Relaxed structures: Sn3Ge2

In Sn3Ge2, one Sn atom in 18 (site 1 of 6) was replaced by As, In or Sb. All runs used one cell of 30 atoms, in which the atoms and the lattice relaxed.

Sn3Ge2 (C2), relaxed in r2SCAN:
{"group": "C2", "cell": {"a": 6.211, "b": 31.221, "c": 4.389, "beta": 134.95}, "sites": [["Ge", "2a", 0, 0.2973, 0], ["Ge", "2a", 0, 0.505, 0], ["Ge", "2a", 0, 0.7001, 0], ["Ge", "2b", 0, 0.5476, 0.5], ["Sn", "2a", 0, 0.0961, 0], ["Sn", "2a", 0, 0.9011, 0], ["Sn", "2b", 0, 0.1517, 0.5], ["Sn", "2b", 0, 0.3459, 0.5], ["Sn", "2b", 0, 0.7487, 0.5], ["Sn", "2b", 0, 0.9564, 0.5]]}

Sn3Ge2 (C2), relaxed in PBEsol:
{"group": "C2", "cell": {"a": 6.193, "b": 31.14, "c": 4.378, "beta": 134.96}, "sites": [["Ge", "2a", 0, 0.2974, 0], ["Ge", "2a", 0, 0.5051, 0], ["Ge", "2a", 0, 0.7, 0], ["Ge", "2b", 0, 0.5475, 0.5], ["Sn", "2a", 0, 0.096, 0], ["Sn", "2a", 0, 0.9012, 0], ["Sn", "2b", 0, 0.1516, 0.5], ["Sn", "2b", 0, 0.3459, 0.5], ["Sn", "2b", 0, 0.7487, 0.5], ["Sn", "2b", 0, 0.9565, 0.5]]}

Sn3Ge2 (C2), relaxed in HSE06:
{"group": "C2", "cell": {"a": 6.208, "b": 31.192, "c": 4.385, "beta": 134.92}, "sites": [["Ge", "2a", 0, 0.2974, 0], ["Ge", "2a", 0, 0.5048, 0], ["Ge", "2a", 0, 0.7001, 0], ["Ge", "2b", 0, 0.5477, 0.5], ["Sn", "2a", 0, 0.0962, 0], ["Sn", "2a", 0, 0.9011, 0], ["Sn", "2b", 0, 0.1517, 0.5], ["Sn", "2b", 0, 0.346, 0.5], ["Sn", "2b", 0, 0.7488, 0.5], ["Sn", "2b", 0, 0.9562, 0.5]]}

As substituting for Sn (site 1 of 6) in Sn3Ge2 (C2), 1 in 18, relaxed in r2SCAN:
30
Lattice="4.4016 4.3827 0 4.401 -8.7648 0 -2.2008 -2.1914 -15.515" pbc="T T T"
Sn 4.401 -6.574 -14.218
Sn -0.021 -2.213 -14.178
Sn 4.422 -2.169 -14.178
Sn 2.219 -6.577 -12.468
Sn 6.583 -6.57 -12.468
Sn 2.201 -2.191 -12.472
Sn 2.2 -8.765 -10.734
Sn 2.211 -4.388 -10.734
Sn 2.19 0.006 -10.734
Ge 4.395 -8.755 -9.219
Ge 4.408 -4.392 -9.219
Ge 4.401 0 -9.226
Sn 4.401 -6.574 -7.677
Sn 0.013 -2.179 -7.708
Sn 4.388 -2.203 -7.708
Ge 2.169 -6.568 -6.188
Ge 2.201 -2.191 -6.16
Ge 2.232 2.186 -6.188
Sn 6.602 -4.382 -4.702
Sn 2.145 -4.39 -4.638
Sn 2.256 0.007 -4.638
Sn 4.397 -4.37 -2.962
Sn 0.004 -0.012 -2.962
As 4.401 0 -2.992
Ge 4.414 -2.112 -1.511
Ge 4.389 2.112 -1.511
Ge 4.401 -6.574 -1.444
Ge 2.201 -2.191 -0.229
Ge 6.61 -2.154 -0.191
Ge 2.193 2.154 -0.191

As substituting for Sn (site 1 of 6) in Sn3Ge2 (C2), 1 in 18, relaxed in PBEsol:
30
Lattice="4.3846 4.374 0 4.3847 -8.7482 0 -2.1923 -2.187 -15.4621" pbc="T T T"
Sn 4.385 -6.561 -14.181
Sn -0.022 -2.213 -14.131
Sn 4.407 -2.162 -14.131
Sn 2.215 -6.565 -12.427
Sn 6.554 -6.557 -12.427
Sn 2.192 -2.187 -12.43
Sn 2.192 -8.748 -10.698
Sn 2.204 -4.381 -10.7
Sn 2.18 0.007 -10.7
Ge 4.378 -8.738 -9.186
Ge 4.391 -4.385 -9.186
Ge 4.385 0 -9.196
Sn 0.016 -2.176 -7.682
Sn 4.369 -2.198 -7.682
Sn 4.385 -6.561 -7.649
Ge 2.16 -6.553 -6.165
Ge 2.224 2.179 -6.165
Ge 2.192 -2.187 -6.135
Sn 6.577 -4.374 -4.689
Sn 2.138 -4.381 -4.618
Sn 2.247 0.007 -4.618
As 4.385 0 -2.978
Sn 4.384 -4.361 -2.947
Sn 0.001 -0.013 -2.947
Ge 4.397 -2.105 -1.509
Ge 4.372 2.105 -1.509
Ge 4.385 -6.561 -1.438
Ge 2.192 -2.187 -0.232
Ge 6.581 -2.146 -0.191
Ge 2.188 2.146 -0.191

As substituting for Sn (site 1 of 6) in Sn3Ge2 (C2), 1 in 18, relaxed in HSE06:
30
Lattice="4.4016 4.3793 0 4.4008 -8.7578 0 -2.2008 -2.1897 -15.5087" pbc="T T T"
Sn 4.401 -6.568 -14.206
Sn -0.022 -2.211 -14.166
Sn 4.423 -2.168 -14.166
Sn 2.219 -6.571 -12.462
Sn 6.583 -6.565 -12.462
Sn 2.201 -2.189 -12.467
Sn 2.2 -8.758 -10.733
Sn 2.21 -4.384 -10.733
Sn 2.191 0.005 -10.733
Ge 4.395 -8.748 -9.219
Ge 4.407 -4.388 -9.219
Ge 4.401 0 -9.224
Sn 4.401 -6.568 -7.676
Sn 0.013 -2.178 -7.706
Sn 4.388 -2.201 -7.706
Ge 2.169 -6.564 -6.186
Ge 2.201 -2.189 -6.159
Ge 2.232 2.185 -6.186
Sn 6.602 -4.379 -4.698
Sn 2.145 -4.386 -4.635
Sn 2.256 0.007 -4.635
Sn 4.397 -4.366 -2.965
Sn 0.004 -0.013 -2.965
As 4.401 0 -2.996
Ge 4.414 -2.109 -1.512
Ge 4.389 2.109 -1.512
Ge 4.401 -6.568 -1.446
Ge 2.201 -2.189 -0.225
Ge 6.611 -2.152 -0.187
Ge 2.192 2.152 -0.187

In substituting for Sn (site 1 of 6) in Sn3Ge2 (C2), 1 in 18, relaxed in r2SCAN:
30
Lattice="4.3599 4.4042 0 4.3531 -8.8016 0 -2.1799 -2.2021 -15.6838" pbc="T T T"
Sn 4.354 -6.601 -14.304
Sn 0.008 -2.193 -14.331
Sn 4.348 -2.206 -14.331
Sn 2.163 -6.598 -12.582
Sn 2.178 -2.2 -12.582
Sn 2.192 2.198 -12.582
Sn 2.174 -8.803 -10.857
Sn 2.168 -4.398 -10.852
Sn 2.187 -0.002 -10.852
Ge 4.352 -4.4 -9.331
Ge 0.003 0 -9.331
Ge 4.358 0.002 -9.316
Sn 4.354 -6.601 -7.818
Sn -0.005 -2.197 -7.808
Sn 4.361 -2.203 -7.808
Ge 2.185 -6.596 -6.267
Ge 6.524 -6.605 -6.267
Ge 2.178 -2.2 -6.275
Sn 2.13 -4.396 -4.774
Sn 6.534 -4.399 -4.763
Sn 2.225 -0.004 -4.774
Sn 4.331 -4.396 -2.997
Sn 0.025 -0.003 -2.997
In 4.358 0.002 -2.959
Ge 4.354 -6.601 -1.499
Ge 4.348 -2.194 -1.505
Ge 4.367 2.199 -1.505
Ge 6.545 -6.58 -0.157
Ge 2.178 -2.2 -0.151
Ge 6.524 -2.217 -0.157

In substituting for Sn (site 1 of 6) in Sn3Ge2 (C2), 1 in 18, relaxed in PBEsol:
30
Lattice="4.3482 4.3927 0 4.3398 -8.7772 0 -2.1741 -2.1964 -15.6308" pbc="T T T"
Sn 4.341 -6.582 -14.257
Sn 0.009 -2.186 -14.288
Sn 4.334 -2.201 -14.288
Sn 2.154 -6.579 -12.542
Sn 2.171 -2.194 -12.541
Sn 2.189 2.192 -12.542
Sn 2.167 -8.779 -10.821
Sn 2.159 -4.386 -10.815
Sn 2.183 -0.002 -10.815
Ge 4.339 -4.388 -9.3
Ge 0.003 0 -9.3
Ge 4.345 0.003 -9.28
Sn 4.341 -6.582 -7.789
Sn -0.006 -2.189 -7.778
Sn 4.348 -2.198 -7.778
Ge 2.178 -6.579 -6.242
Ge 6.505 -6.586 -6.242
Ge 2.171 -2.194 -6.249
Sn 2.117 -4.384 -4.753
Sn 2.225 -0.003 -4.753
Sn 6.515 -4.386 -4.744
Sn 4.316 -4.385 -2.99
Sn 0.027 -0.002 -2.99
In 4.345 0.003 -2.945
Ge 4.341 -6.582 -1.493
Ge 4.335 -2.188 -1.502
Ge 4.355 2.194 -1.502
Ge 6.526 -6.56 -0.161
Ge 2.171 -2.194 -0.155
Ge 6.505 -2.212 -0.161

In substituting for Sn (site 1 of 6) in Sn3Ge2 (C2), 1 in 18, relaxed in HSE06:
30
Lattice="4.3517 4.4042 0 4.3456 -8.8023 0 -2.1759 -2.2021 -15.6935" pbc="T T T"
Sn 4.347 -6.601 -14.305
Sn 0.008 -2.193 -14.333
Sn 4.339 -2.207 -14.333
Sn 2.159 -6.599 -12.587
Sn 2.174 -2.2 -12.587
Sn 2.188 2.199 -12.587
Sn 2.171 -8.803 -10.87
Sn 2.164 -4.398 -10.865
Sn 2.184 -0.002 -10.865
Ge 4.345 -4.4 -9.342
Ge 0.003 0 -9.342
Ge 4.35 0.002 -9.327
Sn 4.347 -6.601 -7.829
Sn -0.006 -2.197 -7.82
Sn 4.353 -2.204 -7.82
Ge 2.181 -6.598 -6.274
Ge 6.513 -6.604 -6.274
Ge 2.174 -2.2 -6.284
Sn 2.128 -4.396 -4.784
Sn 6.523 -4.399 -4.768
Sn 2.219 -0.004 -4.784
Sn 4.322 -4.398 -2.995
Sn 0.026 -0.002 -2.995
In 4.35 0.002 -2.956
Ge 4.347 -6.601 -1.496
Ge 4.34 -2.196 -1.502
Ge 4.359 2.2 -1.502
Ge 6.533 -6.58 -0.147
Ge 2.174 -2.2 -0.141
Ge 6.512 -2.219 -0.147

Sb substituting for Sn (site 1 of 6) in Sn3Ge2 (C2), 1 in 18, relaxed in r2SCAN:
30
Lattice="4.4299 4.3977 0 4.4287 -8.7942 0 -2.2149 -2.1988 -15.5765" pbc="T T T"
Sn 4.429 -6.596 -14.231
Sn -0.01 -2.204 -14.214
Sn 4.439 -2.193 -14.214
Sn 2.222 -6.596 -12.507
Sn 6.635 -6.595 -12.507
Sn 2.215 -2.198 -12.511
Sn 2.214 -8.794 -10.777
Sn 2.22 -4.398 -10.778
Sn 2.209 0.001 -10.778
Ge 4.426 -8.791 -9.271
Ge 4.431 -4.4 -9.271
Ge 4.429 0 -9.279
Sn 0 -2.196 -7.761
Sn 4.429 -2.201 -7.761
Sn 4.429 -6.596 -7.745
Ge 2.202 -6.61 -6.245
Ge 6.656 -6.581 -6.245
Ge 2.215 -2.198 -6.247
Sn 2.257 -4.404 -4.741
Sn 6.644 -4.397 -4.717
Sn 2.173 0.007 -4.741
Sn 4.418 -8.786 -2.975
Sn 4.44 -4.405 -2.975
Sb 4.429 0 -2.999
Ge 4.429 -6.596 -1.442
Ge 4.441 -2.218 -1.425
Ge 4.418 2.218 -1.425
Ge 6.622 -6.609 -0.164
Ge 2.215 -2.198 -0.172
Ge 6.666 -2.184 -0.164

Sb substituting for Sn (site 1 of 6) in Sn3Ge2 (C2), 1 in 18, relaxed in PBEsol:
30
Lattice="4.4123 4.3878 0 4.4116 -8.775 0 -2.2062 -2.1939 -15.5258" pbc="T T T"
Sn 4.412 -6.581 -14.191
Sn -0.011 -2.201 -14.169
Sn 4.422 -2.187 -14.169
Sn 2.216 -6.583 -12.467
Sn 6.607 -6.58 -12.467
Sn 2.206 -2.194 -12.47
Sn 2.206 -8.775 -10.742
Sn 2.213 -4.389 -10.745
Sn 2.199 0.002 -10.745
Ge 4.412 0 -9.25
Ge 4.409 -8.771 -9.24
Ge 4.414 -4.391 -9.24
Sn 4.412 -6.581 -7.718
Sn 0.001 -2.192 -7.736
Sn 4.411 -2.195 -7.736
Ge 2.193 -6.596 -6.223
Ge 6.631 -6.567 -6.223
Ge 2.206 -2.194 -6.225
Sn 2.249 -4.395 -4.724
Sn 6.618 -4.387 -4.703
Sn 2.163 0.007 -4.724
Sn 4.399 -8.768 -2.962
Sn 4.424 -4.395 -2.962
Sb 4.412 0 -2.987
Ge 4.412 -6.581 -1.436
Ge 4.423 -2.211 -1.421
Ge 4.401 2.212 -1.421
Ge 6.598 -6.597 -0.164
Ge 2.206 -2.194 -0.173
Ge 6.638 -2.177 -0.164

Sb substituting for Sn (site 1 of 6) in Sn3Ge2 (C2), 1 in 18, relaxed in HSE06:
30
Lattice="4.4289 4.394 0 4.4277 -8.7867 0 -2.2145 -2.197 -15.5697" pbc="T T T"
Sn 4.428 -6.59 -14.22
Sn -0.01 -2.202 -14.202
Sn 4.438 -2.191 -14.202
Sn 2.222 -6.591 -12.501
Sn 6.633 -6.589 -12.501
Sn 2.214 -2.197 -12.505
Sn 2.213 -8.787 -10.775
Sn 2.219 -4.394 -10.777
Sn 2.209 0.001 -10.777
Ge 4.425 -8.783 -9.27
Ge 4.43 -4.397 -9.27
Ge 4.428 0 -9.277
Sn 0 -2.194 -7.758
Sn 4.428 -2.199 -7.758
Sn 4.428 -6.59 -7.742
Ge 2.201 -6.605 -6.241
Ge 6.655 -6.575 -6.241
Ge 2.214 -2.197 -6.243
Sn 2.253 -4.4 -4.735
Sn 6.642 -4.393 -4.714
Sn 2.175 0.007 -4.735
Sn 4.417 -8.779 -2.978
Sn 4.439 -4.4 -2.978
Sb 4.428 0 -3.001
Ge 4.428 -6.59 -1.444
Ge 4.44 -2.214 -1.427
Ge 4.417 2.215 -1.427
Ge 6.62 -6.605 -0.161
Ge 2.214 -2.197 -0.169
Ge 6.665 -2.181 -0.161
